HfZr2GeSi2N8 (Pm)

This crystal was built from SnGe3Si2N8 (Pm; itself made from Si3N4 by substitution) by replacing Sn by Hf, then replacing 66.7% of the Ge by Zr in an ordered pattern.

We optimised the atoms and lattice with plane-wave PBE in VASP, keeping the symmetry. We then ran the hybrid PBE0@PBE (GPAW) on the result. For comparison we relaxed it with the machine-learned potential PET-OMat-S+D3(BJ).

Computing times, on virtual CPUs of a shared server
Method | k-points | One run
PBE (VASP) | 4×8×4 | not given
PBE0@PBE (GPAW) | 2×5×2 | 5 min on 4 CPUs
PET-OMat-S+D3(BJ) | n/a | under 1 s on 1 CPU
One run is the wall time to compute the 14-atom cell from scratch, at fixed geometry with those k-points, plus any analysis of its bands, orbitals and charges, which differs between methods.

A machine-learned potential finds that this structure, once disturbed, distorts and gains at least 45 meV per atom.

data_HfZr2GeSi2N8
_symmetry_space_group_name_H-M 'Pm'
_symmetry_Int_Tables_number 6
_cell_length_a 8.284
_cell_length_b 3.212
_cell_length_c 8.286
_cell_angle_alpha 90
_cell_angle_beta 116.16
_cell_angle_gamma 90
loop_
_atom_site_label
_atom_site_fract_x
_atom_site_fract_y
_atom_site_fract_z
N1 0.3398 0 0.6844
N2 0.6332 0.5 0.2971
N3 0.3316 0 0.2853
N4 0.9818 0.5 0.3371
N5 0.2915 0.5 0.9831
N6 0.7212 0 0.0575
N7 0.6846 0.5 0.6891
N8 0.0067 0 0.6676
Si1 0.7532 0.5 0.1718
Si2 0.4007 0.5 0.2216
Zr1 0.1569 0 0.4164
Ge1 0.2422 0 0.8475
Zr2 0.8455 0.5 0.5615
Hf1 0.6111 0 0.7801

Property | Method and value
Band gap (eV) | PBE gives 2.06, PBE0@PBE gives 4.09
Formation energy (eV/atom) | PBE gives −0.972, PET-OMat-S+D3(BJ) gives −1.092
Volume per atom (Å³) | PBE gives 14.14, PET-OMat-S+D3(BJ) gives 13.88

In PBE the gap is direct; the valence edge is mainly N p.

At 0 K, PET-OMat-S+D3(BJ) finds it unstable, with imaginary vibration at the zone centre (down to 173i cm⁻¹).